Relaxed structures from a DFT study of W on Y's site in Y3Al5O12 (Ia-3d)

They can include metastable forms and reference structures, such as a clean host or a free molecule. Learned potentials proposed many of the starting structures, and made any amorphous part.

A periodic cell (Al20O48WY11, charge +3), relaxed in DD-RSH-CAM:
80
Lattice="6.0052 6.0052 -6.0052 6.0052 6.0052 6.0052 6.0052 -6.0052 -6.0052" pbc="T T T"
O 11.884 0.419 -10.125
Al 10.534 0.001 -9.011
Al 9.027 2.999 -8.992
O 13.137 2.125 -8.67
O 9.414 1.201 -8.415
Al 11.984 2.927 -7.505
O 8.436 3.393 -7.181
O 7.778 -0.358 -6.588
O 12.586 4.176 -6.399
O 6.596 -4.233 -6.34
O 11.435 1.754 -6.335
Al 8.991 -1.502 -5.998
Al 11.983 0.004 -5.973
Y 8.984 1.504 -6.001
Y 14.991 4.502 -6.015
Al 11.994 5.986 -6.005
Al 9.038 4.499 -5.933
O 6.58 1.832 -5.614
O 10.219 -0.369 -5.443
O 13.785 6.362 -5.429
O 7.886 5.665 -5.128
O 8.42 -2.673 -4.779
O 14.442 2.607 -4.838
O 9.587 3.329 -4.761
Y 6.022 -2.924 -4.524
Y 12.037 2.996 -4.512
Al 5.977 3.083 -4.511
O 6.356 -0.599 -4.226
O 12.415 0.56 -4.24
O 11.607 5.41 -4.207
O 8.607 1.233 -3.566
O 15.421 4.803 -3.602
O 4.835 2.427 -3.354
O 9.135 7.116 -3.423
O 13.241 8.428 -3.362
O 7.12 3.91 -3.339
Al 9.02 -2.972 -2.997
Y 4.509 -0.003 -3.004
Al 7.482 0.001 -3.005
Y 10.51 -0.004 -3.004
Al 3.024 3.005 -3.024
Al 9.039 2.966 -3.011
W 7.506 5.995 -2.998
Al 10.487 6.004 -3.007
Y 13.513 6.005 -3.007
O 4.831 -2.427 -2.655
O 10.803 2.436 -2.638
O 13.244 3.581 -2.649
O 9.146 4.88 -2.591
O 8.607 -1.23 -2.443
O 2.657 1.218 -2.408
O 5.868 5.59 -1.881
O 6.356 0.6 -1.785
O 11.605 6.6 -1.804
Y 6.019 2.92 -1.479
Al 12.03 2.992 -1.506
Y 12.034 9.013 -1.503
O 9.588 8.68 -1.252
O 8.423 2.67 -1.235
O 3.625 3.4 -1.214
O 7.896 6.337 -0.91
O 4.179 -0.35 -0.58
O 10.225 0.368 -0.565
O 11.392 4.212 -0.401
Y 2.989 1.521 -0.082
Al 9.039 7.508 -0.084
Al 11.998 -0.008 -0.036
Al 8.994 1.499 -0.013
Al 11.993 6.023 -0.006
Y 8.997 4.477 0.079
O 6.593 4.233 0.329
O 11.432 10.257 0.324
O 5.385 1.791 0.396
O 10.181 6.352 0.572
O 9.631 2.603 1.208
Al 6.021 3.012 1.502
O 8.662 4.785 2.4
O 4.79 3.564 2.632
Al 7.534 6.004 2.998
O 6.409 5.443 4.229

A periodic cell (Al20O48WY11, charge +2, net moment 1 μB), relaxed in DD-RSH-CAM:
80
Lattice="6.0052 6.0052 -6.0052 6.0052 6.0052 6.0052 6.0052 -6.0052 -6.0052" pbc="T T T"
O 11.84 0.453 -10.13
Al 10.53 -0.001 -9.01
Al 9.025 3.001 -9
Al 15.009 3.009 -8.997
O 13.173 2.185 -8.646
O 9.403 1.203 -8.421
Al 11.999 2.944 -7.504
O 8.431 3.385 -7.194
O 7.784 -0.363 -6.587
O 12.59 4.188 -6.391
O 6.595 -4.23 -6.349
O 11.427 1.767 -6.343
Al 9 -1.503 -6
Al 12.013 0.012 -6
Y 8.997 1.501 -6.007
Al 9.022 4.498 -5.95
Y 15.001 4.504 -6.009
Al 11.996 5.994 -6.008
O 6.585 1.817 -5.625
O 10.229 -0.368 -5.448
O 13.789 6.367 -5.429
O 7.848 5.641 -5.192
O 8.422 -2.663 -4.781
O 14.437 2.618 -4.823
O 9.594 3.337 -4.774
Y 6.028 -2.965 -4.515
Y 12.025 3.001 -4.51
Al 5.994 3.062 -4.513
O 6.356 -0.602 -4.222
O 12.407 0.567 -4.233
O 11.619 5.415 -4.208
O 8.613 1.227 -3.574
O 15.409 4.8 -3.595
O 9.181 7.124 -3.46
O 4.83 2.427 -3.359
O 7.165 3.826 -3.369
O 13.237 8.428 -3.367
Y 4.506 -0.001 -3.005
Al 7.485 0 -3.005
Y 10.509 -0.001 -3.006
Al 3.02 3.002 -3.016
Al 9.008 2.994 -3.019
W 7.508 6.003 -3.004
Al 10.49 6.004 -3.005
Y 13.515 6.005 -3.006
O 4.829 -2.428 -2.652
O 10.793 2.442 -2.639
O 13.237 3.581 -2.645
O 9.184 4.881 -2.55
O 8.614 -1.227 -2.437
O 2.655 1.215 -2.404
O 5.833 5.549 -1.883
O 6.355 0.602 -1.789
O 11.619 6.593 -1.802
Y 6.028 2.963 -1.493
Al 12.021 2.993 -1.504
Y 12.025 9.007 -1.504
O 8.422 2.66 -1.231
O 3.622 3.386 -1.21
O 9.594 8.672 -1.237
O 7.85 6.367 -0.827
O 4.182 -0.353 -0.578
O 10.23 0.367 -0.563
O 11.394 4.208 -0.387
Al 9.022 7.511 -0.063
Y 2.983 1.51 -0.041
Al 9 1.501 -0.011
Y 8.988 4.492 0.035
Al 11.997 6.015 -0.003
Al 12.017 11.996 -0.011
O 6.594 4.229 0.339
O 11.426 10.241 0.331
O 5.388 1.795 0.382
O 10.187 6.357 0.572
O 9.628 2.617 1.204
Al 6.015 3.01 1.499
O 8.661 4.788 2.397
O 4.786 3.561 2.633
Al 7.531 6.004 2.999
O 6.402 5.437 4.226

A periodic cell (Al20O48WY11, charge +1, net moment 2 μB), relaxed in DD-RSH-CAM:
80
Lattice="6.0052 6.0052 -6.0052 6.0052 6.0052 6.0052 6.0052 -6.0052 -6.0052" pbc="T T T"
O 11.771 0.593 -10.135
Al 10.536 -0.001 -9.011
Al 9.023 3 -9.003
O 13.237 2.261 -8.641
O 9.393 1.201 -8.415
Al 12.022 2.953 -7.512
O 8.427 3.377 -7.195
O 7.79 -0.357 -6.593
O 6.602 -4.221 -6.366
O 11.422 1.767 -6.367
O 12.595 4.189 -6.384
Al 9 -1.502 -6.008
Y 9.005 1.502 -6.006
Al 8.999 4.505 -5.959
Y 15.009 4.501 -6.01
Al 6.013 6.004 -5.997
Al 11.998 5.997 -6.006
O 6.59 1.815 -5.633
O 10.229 -0.37 -5.45
O 13.795 6.361 -5.423
O 7.784 5.634 -5.268
O 8.415 -2.646 -4.79
O 14.432 2.626 -4.821
O 9.598 3.361 -4.773
Y 6.023 -2.995 -4.51
Y 12.017 3 -4.511
Al 6.017 3.051 -4.505
O 6.358 -0.588 -4.22
O 12.391 0.575 -4.227
O 11.628 5.409 -4.207
O 8.63 1.22 -3.582
O 15.399 4.803 -3.601
O 9.25 7.129 -3.599
O 4.83 2.432 -3.362
O 7.231 3.743 -3.375
O 13.231 8.422 -3.361
Y 4.506 -0.001 -3.006
Al 7.495 -0.001 -3.006
Y 10.509 -0.001 -3.006
Al 3.018 3.004 -3.013
Al 9.003 3.013 -3.006
W 7.508 6.004 -3.006
Al 10.486 6.004 -3.005
Y 13.514 6.004 -3.006
Al 9.003 8.996 -3.005
O 13.231 3.587 -2.65
O 4.83 -2.434 -2.649
O 10.793 2.444 -2.637
O 8.631 -1.222 -2.429
O 2.652 1.214 -2.419
O 9.251 4.88 -2.412
O 5.765 5.411 -1.881
O 6.358 0.586 -1.791
O 11.628 6.599 -1.804
Y 6.022 2.994 -1.499
Al 12.021 3.002 -1.505
Y 12.017 9.008 -1.502
O 8.415 2.644 -1.22
O 3.602 3.374 -1.21
O 9.598 8.648 -1.238
O 7.784 6.374 -0.744
O 4.181 -0.357 -0.572
O 10.229 0.368 -0.561
O 11.414 4.209 -0.375
Al 8.999 7.503 -0.052
Y 2.988 1.505 -0.011
Al 9 1.5 -0.003
Y 8.993 4.499 0.005
Al 6.013 6.005 -0.015
Al 11.998 6.012 -0.005
O 5.408 1.795 0.369
O 6.602 4.219 0.355
O 11.422 10.242 0.356
O 10.186 6.361 0.567
O 9.608 2.63 1.204
Al 6.016 3.002 1.499
O 8.658 4.79 2.413
O 4.787 3.56 2.632
Al 7.521 6.004 3
O 6.385 5.429 4.22

A periodic cell (Al20O48WY11, net moment 1 μB), relaxed in DD-RSH-CAM:
80
Lattice="6.0052 6.0052 -6.0052 6.0052 6.0052 6.0052 6.0052 -6.0052 -6.0052" pbc="T T T"
O 11.705 0.604 -10.17
Al 10.531 -0.001 -9.011
O 13.245 2.335 -8.62
O 9.382 1.204 -8.423
Al 12.023 2.969 -7.505
O 8.426 3.366 -7.205
O 7.797 -0.36 -6.595
O 6.604 -4.225 -6.373
O 11.411 1.779 -6.366
O 12.595 4.198 -6.372
Al 9.002 -1.507 -6.008
Y 9.009 1.499 -6.009
Al 8.998 4.499 -5.976
Y 15.014 4.505 -6.007
Al 6.013 6 -5.988
O 6.59 1.805 -5.644
O 10.225 -0.371 -5.439
O 13.802 6.364 -5.422
O 7.776 5.613 -5.341
O 8.412 -2.638 -4.786
O 14.432 2.638 -4.811
O 9.61 3.36 -4.786
Y 6.033 -3.042 -4.496
Al 6.018 3.034 -4.511
Y 12.013 3.002 -4.505
O 6.365 -0.58 -4.217
O 12.379 0.584 -4.22
O 11.64 5.416 -4.21
O 8.642 1.213 -3.591
O 15.387 4.8 -3.594
O 9.316 7.163 -3.61
O 4.82 2.431 -3.367
O 7.239 3.668 -3.396
O 13.224 8.42 -3.365
Al 3.014 -3.001 -3.009
Y 4.505 -0.001 -3.006
Al 7.503 -0.001 -3.006
Y 10.51 -0.001 -3.006
Al 3.014 3 -3.002
Al 9.003 3.022 -3.01
W 7.508 6.005 -3.006
Al 10.491 6.004 -3.006
Y 13.514 6.004 -3.005
Al 9.004 8.986 -3.001
O 4.821 -2.433 -2.644
O 10.797 2.433 -2.635
O 13.224 3.588 -2.646
O 8.642 -1.215 -2.42
O 2.646 1.211 -2.426
O 9.316 4.846 -2.401
O 6.365 0.578 -1.794
O 5.699 5.4 -1.847
O 11.64 6.592 -1.801
Y 6.033 3.04 -1.515
Al 12.019 3.001 -1.5
Y 12.013 9.007 -1.506
O 8.412 2.637 -1.225
O 3.588 3.363 -1.206
O 9.609 8.649 -1.225
O 7.777 6.396 -0.67
O 4.191 -0.363 -0.574
O 10.225 0.37 -0.572
O 11.427 4.205 -0.364
Al 5.997 0.002 -0.005
Y 2.978 1.49 0.035
Al 9.002 1.505 -0.004
Y 8.983 4.514 -0.041
Al 6.013 6.009 -0.024
Al 12.002 6.001 -0.001
Al 8.998 7.51 -0.035
O 5.422 1.799 0.358
O 6.604 4.223 0.362
O 11.412 10.229 0.355
O 10.196 6.366 0.568
O 9.594 2.641 1.2
Al 6.014 3.002 1.494
O 8.651 4.792 2.42
O 4.792 3.57 2.63
Al 7.513 6.005 3
O 6.374 5.419 4.214

A periodic cell (Al20O48WY11, charge -1), relaxed in DD-RSH-CAM:
80
Lattice="6.0052 6.0052 -6.0052 6.0052 6.0052 6.0052 6.0052 -6.0052 -6.0052" pbc="T T T"
Al 12.002 0.004 -12
O 11.618 0.668 -10.232
Al 10.547 0.006 -9.01
O 13.273 2.406 -8.612
O 9.382 1.21 -8.425
Al 12.027 2.981 -7.507
O 8.428 3.368 -7.209
O 7.8 -0.35 -6.605
O 6.605 -4.217 -6.4
O 11.403 1.792 -6.372
O 12.589 4.21 -6.369
Al 9.005 -1.496 -6.019
Y 9.01 1.504 -6.011
Al 8.99 4.507 -5.981
Y 15.014 4.517 -6.003
O 6.586 1.807 -5.662
O 10.223 -0.364 -5.442
O 7.746 5.612 -5.4
O 13.804 6.368 -5.417
O 8.41 -2.604 -4.788
O 14.429 2.66 -4.811
O 9.613 3.371 -4.792
Y 6.055 -3.075 -4.498
Al 6.016 3.023 -4.513
Y 12.008 3.01 -4.505
O 6.367 -0.553 -4.218
O 12.36 0.602 -4.205
O 11.636 5.424 -4.212
O 9.404 7.237 -3.665
O 8.662 1.201 -3.607
O 15.386 4.808 -3.589
O 4.804 2.432 -3.373
O 7.253 3.554 -3.403
O 13.22 8.422 -3.363
W 7.507 6.125 -3.098
Al 3.017 -2.997 -3.015
Y 4.498 0.007 -3.008
Al 7.51 0.007 -3.008
Y 10.509 0.008 -3.009
Al 3.009 3.007 -2.999
Al 8.999 3.04 -3.007
Al 10.472 6.01 -3.007
Y 13.511 6.011 -3.007
Al 9.019 9.003 -3.005
O 13.218 3.604 -2.651
O 4.822 -2.432 -2.648
O 10.797 2.439 -2.638
O 8.65 -1.202 -2.409
O 2.637 1.219 -2.447
O 9.358 4.83 -2.359
O 6.365 0.573 -1.797
O 5.651 5.361 -1.823
O 11.637 6.593 -1.804
Al 12.014 3.018 -1.503
Y 6.031 3.063 -1.528
Y 12.011 9.011 -1.512
O 8.41 2.637 -1.221
O 3.57 3.355 -1.204
O 9.62 8.655 -1.219
O 4.186 -0.354 -0.57
O 10.216 0.379 -0.591
O 7.757 6.414 -0.572
O 11.441 4.21 -0.352
Y 8.981 4.534 -0.059
Al 5.991 0.014 -0.004
Al 9 1.514 0
Al 6.013 6.011 -0.039
Al 12.002 6.003 -0.004
Al 8.995 7.519 -0.023
Y 2.952 1.492 0.076
O 5.445 1.807 0.345
O 6.607 4.226 0.367
O 11.4 10.228 0.358
O 10.204 6.379 0.57
O 9.568 2.66 1.198
Al 6.015 3.006 1.49
O 8.646 4.799 2.431
O 4.801 3.6 2.625
Al 7.504 6.012 2.998
O 6.364 5.415 4.208
